Relaxed structures: ZrC

Superlattices of ZrC and HfC were built with (001) interfaces. Each has n planes of Zr and then n of Hf, and n was varied. Each stands free: its atoms and lattice relaxed, so the two kinds of layer share one in-plane lattice. The two pure crystals are given unstrained, in the same structure.

ZrC (Fm-3m), relaxed in RPBE (VASP):
{"group": "Fm-3m", "cell": {"a": 4.734}, "sites": [["C", "4b", 0, 0, 0.5], ["Zr", "4a", 0, 0, 0]]}

HfZrC2 (P4/mmm), 1 + 1 superlattice, relaxed in PBEsol (our DFT code):
{"group": "P4/mmm", "cell": {"a": 3.279, "c": 4.638}, "sites": [["C", "1b", 0, 0, 0.5], ["C", "1c", 0.5, 0.5, 0], ["Hf", "1a", 0, 0, 0], ["Zr", "1d", 0.5, 0.5, 0.5]]}

HfZrC2 (P4/mmm), 1 + 1 superlattice, relaxed in RPBE (VASP):
{"group": "P4/mmm", "cell": {"a": 3.326, "c": 4.703}, "sites": [["C", "1b", 0, 0, 0.5], ["C", "1c", 0.5, 0.5, 0], ["Hf", "1a", 0, 0, 0], ["Zr", "1d", 0.5, 0.5, 0.5]]}

HfZrC2 (P4/mmm), 1 + 1 superlattice, relaxed in r2SCAN (our DFT code):
{"group": "P4/mmm", "cell": {"a": 3.306, "c": 4.676}, "sites": [["C", "1b", 0, 0, 0.5], ["C", "1c", 0.5, 0.5, 0], ["Hf", "1a", 0, 0, 0], ["Zr", "1d", 0.5, 0.5, 0.5]]}

HfZrC2 (P4/mmm), 1 + 1 superlattice, relaxed in PBE (CP2K):
{"group": "P4/mmm", "cell": {"a": 3.311, "c": 4.682}, "sites": [["C", "1b", 0, 0, 0.5], ["C", "1c", 0.5, 0.5, 0], ["Hf", "1a", 0, 0, 0], ["Zr", "1d", 0.5, 0.5, 0.5]]}

HfZrC2 (P4/nmm), 2 + 2 superlattice, relaxed in PBEsol (our DFT code):
{"group": "P4/nmm", "origin": 2, "cell": {"a": 3.279, "c": 9.278}, "sites": [["C", "2c", 0.25, 0.25, 0.3732], ["C", "2c", 0.25, 0.25, 0.8767], ["Hf", "2c", 0.25, 0.25, 0.124], ["Zr", "2c", 0.25, 0.25, 0.6261]]}

HfC (Fm-3m), relaxed in RPBE (VASP):
{"group": "Fm-3m", "cell": {"a": 4.673}, "sites": [["C", "4b", 0, 0, 0.5], ["Hf", "4a", 0, 0, 0]]}
